Crystal record: Sr4Pt3AuAs4 (P63/mmc)

This crystal was modelled from SrPtAs (P63/mmc) by replacing 25% of the Pt by Au in an ordered pattern.

PBE: plane-wave DFT, gave the structure
MACE-MPA-0: machine-learned potential, relaxed for itself

Computing times, on virtual CPUs of a shared Intel Xeon (Granite Rapids) server
Method | k-points | One run
PBE | 4×4×3 | 35 s on 2 CPUs
MACE-MPA-0 | n/a | under 1 s on 1 CPU
One run is the wall time to compute the 24-atom cell from scratch, at fixed geometry with those k-points, plus any analysis of its bands, orbitals and charges, which differs between methods.

The density of states is a broadened average over interpolated bands, and can be 20% or more from the value at the Fermi level itself. The orbitals' densities at the program's own Fermi level add up to more than the PBE density of states. Two such values in three are over 10% too low, and some by half. In a related crystal, the density of states within 0.4 eV of E_F still moved on a denser k-mesh.

The crystal is hexagonal (P63/mmc). Its primitive cell in POSCAR format:
Sr4Pt3AuAs4
1.0
7.5184 0 4.3408
-7.5184 0 4.3408
0 -9.0283 0
As Sr Au Pt
8 8 2 6
Direct
0.1667 0.3333 0.25
0.1768 0.8384 0.25
0.6616 0.3232 0.25
0.6616 0.8384 0.25
0.3384 0.1616 0.75
0.3384 0.6768 0.75
0.8232 0.1616 0.75
0.8333 0.6667 0.75
0 0 0.5
0 0.5 0.5
0.5 0 0.5
0.5 0.5 0.5
0 0 0
0 0.5 0
0.5 0 0
0.5 0.5 0
0.1667 0.3333 0.75
0.8333 0.6667 0.25
0.1636 0.8318 0.75
0.6682 0.3364 0.75
0.6682 0.8318 0.75
0.3318 0.1682 0.25
0.3318 0.6636 0.25
0.8364 0.1682 0.25

At 0 K, MACE-MPA-0 finds no imaginary vibration at the zone centre.

Method | Formation energy (eV/atom) | Volume per atom (Å³) | Bulk modulus (GPa) | Density of states within 0.4 eV of E_F (states/eV per atom)
PBE | −0.993 | 24.55 | n/a | 0.42
MACE-MPA-0 | −1.001 | 24.29 | 71 | n/a

It has no band gap in PBE, and the states at the Fermi level are mainly Pt d and As p.